Relaxed structures: CaMg2As2

Biaxial strain was applied to CaMg2As2 in the (0001) plane. Positive strain is tensile. The atoms and the rest of the lattice relaxed, so that the only stress is the imposed one.

CaMg2As2 (P-3m1), relaxed in PBEsol (VASP):
{"group": "P-3m1", "cell": {"a": 4.338, "c": 7.041}, "sites": [["As", "2d", "1/3", "2/3", 0.2467], ["Ca", "1a", 0, 0, 0], ["Mg", "2d", "1/3", "2/3", 0.6346]]}

CaMg2As2 (P-3m1), -0.75% biaxial strain in the (0001) plane, relaxed in PBEsol (VASP):
{"group": "P-3m1", "cell": {"a": 4.305, "c": 7.074}, "sites": [["As", "2d", "1/3", "2/3", 0.2468], ["Ca", "1a", 0, 0, 0], ["Mg", "2d", "1/3", "2/3", 0.6337]]}

CaMg2As2 (P-3m1), +0.75% biaxial strain in the (0001) plane, relaxed in PBEsol (VASP):
{"group": "P-3m1", "cell": {"a": 4.37, "c": 7.008}, "sites": [["As", "2d", "1/3", "2/3", 0.2465], ["Ca", "1a", 0, 0, 0], ["Mg", "2d", "1/3", "2/3", 0.6354]]}

CaMg2As2 (P-3m1), +1.5% biaxial strain in the (0001) plane, relaxed in PBEsol (VASP):
{"group": "P-3m1", "cell": {"a": 4.403, "c": 6.975}, "sites": [["As", "2d", "1/3", "2/3", 0.2463], ["Ca", "1a", 0, 0, 0], ["Mg", "2d", "1/3", "2/3", 0.6362]]}

CaMg2As2 (P-3m1), +1.5% biaxial strain in the (0001) plane, other dimensions held, relaxed in PBEsol (VASP):
{"group": "P-3m1", "cell": {"a": 4.403, "c": 7.041}, "sites": [["As", "2d", "1/3", "2/3", 0.2473], ["Ca", "1a", 0, 0, 0], ["Mg", "2d", "1/3", "2/3", 0.6355]]}
